Relaxed structures: ZrNBr

The amount of S in a sheet of ZrNBr was varied, by putting it in place of one Br atom in cells of 24 and 12 atoms. In each cell the atoms and the in-plane lattice relaxed.

A sheet of ZrNBr, relaxed in PBEsol (VASP):
6
Lattice="3.6236 0 0 -1.8118 3.1381 0 0 0 19.5533" pbc="T T F"
Br 1.812 1.046 6.521
Zr 0 0 8.483
N 0 2.092 8.914
N 0 0 10.639
Zr 0 2.092 11.07
Br 1.812 1.046 13.033

S substituting for Br in a sheet of ZrNBr, 12.5% S, spin-polarized, relaxed in PBEsol (VASP):
24
Lattice="7.2335 0 0 -3.6167 6.2644 0 0 0 19.5533" pbc="T T F"
Br 5.425 1.051 6.495
Br -0.006 4.173 6.495
Br 3.623 4.173 6.495
S 1.808 1.044 6.77
Zr 0.029 0.017 8.444
Zr 3.588 0.017 8.444
Zr 1.808 3.099 8.444
Zr -1.808 3.132 8.455
N -0.031 2.106 8.925
N 3.647 2.106 8.925
N -1.808 5.185 8.925
N 1.808 5.22 8.89
N 0.009 0.005 10.629
N 3.607 0.005 10.629
N 1.808 3.121 10.629
N -1.808 3.132 10.659
Zr 1.808 5.22 11.028
Zr 0.001 2.088 11.074
Zr 3.616 2.088 11.074
Zr -1.808 5.222 11.074
Br 1.808 1.044 13.046
Br 5.425 1.038 13.031
Br 0.005 4.179 13.031
Br 3.612 4.179 13.031

S substituting for Br in a sheet of ZrNBr, 25% S, relaxed in PBEsol (VASP):
12
Lattice="-5.4407 3.1412 0 -1.7889 -3.0985 0 0 0 19.5533" pbc="T T F"
Br -1.799 1.039 6.471
S -5.38 1.04 6.694
Zr -3.641 0.036 8.429
Zr -5.431 3.136 8.418
N -1.832 -1.008 8.91
N -3.616 2.088 8.919
N -3.624 0.027 10.644
N -5.433 3.136 10.624
Zr -1.804 -1.024 11.047
Zr -3.636 2.099 11.079
Br -1.819 1.05 13.035
Br -5.437 1.073 13.05
